Relaxed structures: CuHgO2

Films of CuHgO2 with (010) faces were cut to different thicknesses. Each has the bulk's composition, and bare surfaces. Indices refer to the conventional cell of the ordered crystal (C2/m). The in-plane lattice was held at the bulk's, and all atoms relaxed.

CuHgO2 (C2/m), spin-polarized, relaxed in PBEsol:
{"group": "C2/m", "cell": {"a": 6.861, "b": 2.947, "c": 6.267, "beta": 120.13}, "sites": [["Cu", "2a", 0, 0, 0], ["Hg", "2d", 0, 0.5, 0.5], ["O", "4i", 0.0729, 0.5, 0.222]]}

CuHgO2 (C2/m), spin-polarized, relaxed in r2SCAN (doubtful):
{"group": "C2/m", "cell": {"a": 6.76, "b": 2.946, "c": 6.071, "beta": 114.25}, "sites": [["Cu", "2a", 0, 0, 0], ["Hg", "2d", 0, 0.5, 0.5], ["O", "4i", 0.102, 0.5, 0.2281]]}

The (010) surface of CuHgO2 (C2/m), 4.5 Å film, spin-polarized, relaxed in PBEsol:
12
Lattice="6.5715 0.0395 0 -2.7273 5.6422 0 0 0 15.9989" pbc="T T F"
O 5.617 0.882 6.635
Hg -1.364 2.821 6.589
O -1.772 4.8 6.635
Cu 1.922 2.841 6.766
Cu 0 0 7.999
Hg 3.286 0.02 7.999
O 3.072 2.037 7.999
O 0.772 3.645 7.999
Cu 1.922 2.841 9.233
O 5.617 0.882 9.364
Hg -1.364 2.821 9.41
O -1.772 4.8 9.364

The (010) surface of CuHgO2 (C2/m), 4.5 Å film, spin-polarized, relaxed in r2SCAN:
12
Lattice="6.9821 0.0429 0 -2.8929 5.3428 0 0 0 15.9989" pbc="T T F"
Hg -1.446 2.671 6.562
O 5.863 0.716 6.658
O -1.774 4.67 6.658
Cu 2.045 2.693 6.768
Cu 0 0 7.999
Hg 3.491 0.021 7.999
O 3.311 2.078 7.999
O 0.778 3.307 7.999
Cu 2.045 2.693 9.231
O 5.863 0.716 9.341
O -1.774 4.67 9.341
Hg -1.446 2.671 9.437

The (010) surface of CuHgO2 (C2/m), 6.0 Å film, spin-polarized, relaxed in PBEsol:
16
Lattice="6.5715 0.0395 0 -2.7273 5.6422 0 0 0 17.4984" pbc="T T F"
O 5.322 0.767 6.684
O -1.478 4.915 6.684
Hg -1.364 2.821 6.921
Hg 3.286 0.02 7.128
Cu 1.922 2.841 7.115
Cu 0 0 7.949
O 3.168 2.173 8.219
O 0.676 3.509 8.219
O 5.326 0.707 9.279
O -1.482 4.974 9.279
Cu 1.922 2.841 9.549
Cu 0 0 10.383
Hg -1.364 2.821 10.37
Hg 3.286 0.02 10.577
O 3.171 2.114 10.814
O 0.673 3.568 10.814

The (010) surface of CuHgO2 (C2/m), 6.0 Å film, spin-polarized, relaxed in r2SCAN:
16
Lattice="6.9821 0.0429 0 -2.8929 5.3428 0 0 0 17.4984" pbc="T T F"
O 5.747 0.688 6.697
Hg -1.446 2.671 6.699
O -1.658 4.698 6.697
Cu 2.045 2.693 6.953
Hg 3.491 0.021 7.711
Cu 0 0 7.964
O 3.319 2.124 8.117
O 0.771 3.262 8.117
O 5.708 0.612 9.382
O -1.619 4.774 9.382
Cu 2.045 2.693 9.534
Hg -1.446 2.671 9.787
Cu 0 0 10.545
Hg 3.491 0.021 10.799
O 3.28 2.048 10.801
O 0.809 3.338 10.801

The (010) surface of CuHgO2 (C2/m), 7.5 Å film, spin-polarized, relaxed in PBEsol:
20
Lattice="6.5715 0.0395 0 -2.7273 5.6422 0 0 0 18.9979" pbc="T T F"
O 5.517 0.857 6.719
Hg -1.364 2.821 6.674
O -1.673 4.825 6.719
Cu 1.922 2.841 6.914
Hg 3.286 0.02 7.936
Cu 0 0 8.016
O 3.08 2.056 8.11
O 0.764 3.626 8.11
O 5.716 0.838 9.499
Hg -1.364 2.821 9.499
Cu 1.922 2.841 9.499
O -1.872 4.844 9.499
O 3.08 2.056 10.888
O 0.764 3.626 10.888
Cu 0 0 10.982
Hg 3.286 0.02 11.062
Cu 1.922 2.841 12.084
O 5.517 0.857 12.279
Hg -1.364 2.821 12.324
O -1.673 4.825 12.279

The (010) surface of CuHgO2 (C2/m), 7.5 Å film, spin-polarized, relaxed in r2SCAN:
20
Lattice="6.9821 0.0429 0 -2.8929 5.3428 0 0 0 18.9979" pbc="T T F"
Hg -1.446 2.671 6.635
O 5.813 0.711 6.735
O -1.724 4.675 6.735
Cu 2.045 2.693 6.838
Hg 3.491 0.021 7.929
Cu 0 0 8.013
O 3.28 2.061 8.083
O 0.809 3.325 8.083
O 5.997 0.697 9.499
Hg -1.446 2.671 9.499
Cu 2.045 2.693 9.499
O -1.908 4.689 9.499
O 3.28 2.061 10.915
O 0.809 3.325 10.915
Cu 0 0 10.984
Hg 3.491 0.021 11.069
Cu 2.045 2.693 12.16
O 5.813 0.711 12.263
O -1.724 4.675 12.263
Hg -1.446 2.671 12.363

The (010) surface of CuHgO2 (C2/m), 9.0 Å film, spin-polarized, relaxed in PBEsol:
24
Lattice="6.5715 0.0395 0 -2.7273 5.6422 0 0 0 20.4974" pbc="T T F"
O 5.301 0.799 6.773
Hg -1.364 2.821 6.846
O -1.457 4.882 6.773
Hg 3.286 0.02 7.063
Cu 1.922 2.841 7.093
Cu 0 0 8.05
O 3.078 2.059 8.276
O 0.766 3.623 8.276
Cu 1.922 2.841 9.533
O 5.619 0.803 9.57
O -1.775 4.879 9.57
Hg -1.364 2.821 9.84
Hg 3.286 0.02 10.657
O 2.875 2.078 10.927
O 0.97 3.604 10.927
Cu 0 0 10.964
O 5.415 0.822 12.221
O -1.571 4.86 12.221
Cu 1.922 2.841 12.448
Cu 0 0 13.405
Hg -1.364 2.821 13.434
Hg 3.286 0.02 13.651
O 3.193 2.081 13.724
O 0.651 3.601 13.724

The (010) surface of CuHgO2 (C2/m), 9.0 Å film, spin-polarized, relaxed in r2SCAN:
24
Lattice="6.9821 0.0429 0 -2.8929 5.3428 0 0 0 20.4974" pbc="T T F"
O 5.602 0.67 6.782
Hg -1.446 2.671 6.764
O -1.513 4.715 6.782
Hg 3.491 0.021 7.146
Cu 2.045 2.693 7.06
Cu 0 0 8.055
O 3.315 2.117 8.246
O 0.775 3.269 8.246
Cu 2.045 2.693 9.522
O 5.921 0.67 9.583
O -1.832 4.716 9.583
Hg -1.446 2.671 9.784
Hg 3.491 0.021 10.713
O 3.105 2.066 10.915
O 0.984 3.32 10.915
Cu 0 0 10.975
O 5.712 0.619 12.251
O -1.623 4.767 12.251
Cu 2.045 2.693 12.443
Cu 0 0 13.437
Hg -1.446 2.671 13.351
Hg 3.491 0.021 13.733
O 3.424 2.065 13.715
O 0.665 3.32 13.715
